Crystal record: Ga3BiSeTe5 (Cm)

Ga3BiSeTe5 was built from Sb4SeTe5 (C2/m; itself made from Sb2Te3 by substitution) by replacing 25% of the Sb by Bi in an ordered pattern, then replacing Sb by Ga.

Method
Our DFT code relaxed the cell in r2SCAN+rVV10, with our DFT code's soft PAW datasets, plane waves to 500 eV, Gaussian smearing of 0.02 eV. That geometry also served for the hybrid HSE06 (our DFT code) and r2SCAN+SOC (our DFT code). A copy was also relaxed with rVV10 (our DFT code).

Computing times, on virtual CPUs of a shared AMD EPYC server
Method | k-points | One run
r2SCAN+rVV10 (our DFT code) | 6×4×6 | 1.7 min on 2 CPUs
rVV10 (our DFT code) | 6×4×6 | 1.7 min on 1 CPU
r2SCAN+SOC (our DFT code) | 6×4×6 | 2.2 min on 4 CPUs
HSE06 (our DFT code) | 4×2×4 | 82 s on 2 CPUs
HISS (our DFT code) | 4×2×4 | 87 s on 2 CPUs
One run is the wall time to compute the 10-atom cell from scratch, at fixed geometry with those k-points, plus any analysis of its bands, orbitals and charges, which differs between methods.

An atom moved by 1.0 Å as the cell relaxed, so its bonds may not be those that it was built with.

Structure
The crystal is monoclinic (Cm). Its primitive cell in fractional coordinates:
a, b, c = 4.122, 6.898, 11.072 Å; α, β, γ = 89.84°, 100.73°, 90°
Se 0.9643 0.9854 0.9286
Bi 0.0817 0.73 0.1635
Ga 0.4086 0.7966 0.8173
Ga 0.6297 0.3037 0.2593
Ga 0.8742 0.2027 0.7484
Te 0.8588 0.5738 0.7175
Te 0.6612 0.9437 0.3223
Te 0.3132 0.0555 0.6264
Te 0.1898 0.4653 0.3797
Te 0.5185 0.4434 0.0369

Bi has 1 Se at 3.10 and 5 Te at 2.97 to 3.17 Å.

Properties
Property | Method and value
Band gap (eV) | r2SCAN+rVV10 gives 0.26, HSE06 gives 0.52, rVV10 gives 0.00, r2SCAN+SOC gives 0.13
Formation energy (eV/atom) | r2SCAN+rVV10 gives −0.291, rVV10 gives −0.214
Volume per atom (Å³) | r2SCAN+rVV10 gives 30.93, rVV10 gives 31.76
Highest TO phonon at Γ (cm⁻¹) | r2SCAN+rVV10 gives 239, rVV10 gives 214

SCAN+rVV10 in the program VASP has no result, as its relaxation didn't settle in 14 steps.

Stability
At 0 K, r2SCAN+rVV10 finds no imaginary vibration at the zone centre, though rVV10 finds it unstable against strain.